Computed properties of CaZrPI (R3m)

CaZrPI was built from SrZrPI (R3m; itself made from SmSe by substitution) by replacing Sr by Ca.

VASP relaxed the cell in r2SCAN, with PBE PAW potentials (P, Ca_sv, Zr_sv, I), a 520 eV cutoff, Gaussian smearing of 0.1 eV. That geometry also served for the hybrid HSE06 (VASP) and RPA@r2SCAN (VASP). A copy was also relaxed with PBEsol (VASP).

Computing times, on virtual CPUs of a shared AMD EPYC server
Method | k-points | One run
r2SCAN (VASP) | 10×10×10 | not given
r2SCAN (GPAW) | 10×10×10 | 5.3 min on 8 CPUs
PBEsol (VASP) | 10×10×10 | not given
MS0 (VASP) | 10×10×10 | not given
HSE06 (VASP) | 8×8×8 | not given
sX-LDA (VASP) | 8×8×8 | not given
RPA@r2SCAN (VASP) | n/a | not given
One run is the wall time to compute the 4-atom cell from scratch, at fixed geometry with those k-points, plus any analysis of its bands, orbitals and charges, which differs between methods. HSE06 (VASP) takes its exact exchange from every second k-point along each axis. sX-LDA (VASP) takes its exact exchange from every second k-point along each axis. The RPA's time for a cell covers about twenty starts of its program, on the primitive cell and several k-meshes, which count as one run.

The formation energy's elemental references include the I2 molecule and orthorhombic P. The RPA's numerical error is about 5 meV per atom in a crystal with a clear gap and 15 in one without, or at times three times that, so it doesn't resolve smaller differences. The Fermi velocity is from interpolated bands, which at times puts it 10 to 20% too low. HSE06 tends to make a metal's bands too wide and its moments too large, so a GGA is often nearer to measurement. The density of states is a broadened average over interpolated bands, and can be 20% or more from the value at the Fermi level itself. A review of the runs doubts the density of states, as the average over energy may be far from the value at the Fermi level itself, and can even change the other way.

Trigonal, R3m (No. 160, hexagonal axes), with a = 4.020 Å, c = 22.010 Å
P 3a (0, 0, 0.4924)
Ca 3a (0, 0, 0.2285)
Zr 3a (0, 0, 0.7740)
I 3a (0, 0, 0.0050)

Property | Method and value
Formation energy (eV/atom) | r2SCAN gives −1.259, PBEsol gives −1.174, RPA@r2SCAN gives −1.174
Volume per atom (Å³) | r2SCAN gives 25.66, PBEsol gives 24.49
Density of states at E_F (states/eV per atom) | r2SCAN gives 0.46, HSE06 gives 0.21, PBEsol gives 0.57
Mean Fermi velocity (10⁵ m/s) | r2SCAN gives 1.7, HSE06 gives 1.8, PBEsol gives 1.9

It has no band gap in r2SCAN, and the states at the Fermi level are mainly Zr d. It has none in HSE06 or sX-LDA either.

At 0 K, the machine-learned potential MACE-MPA-0 finds a vibration that is very soft or unstable.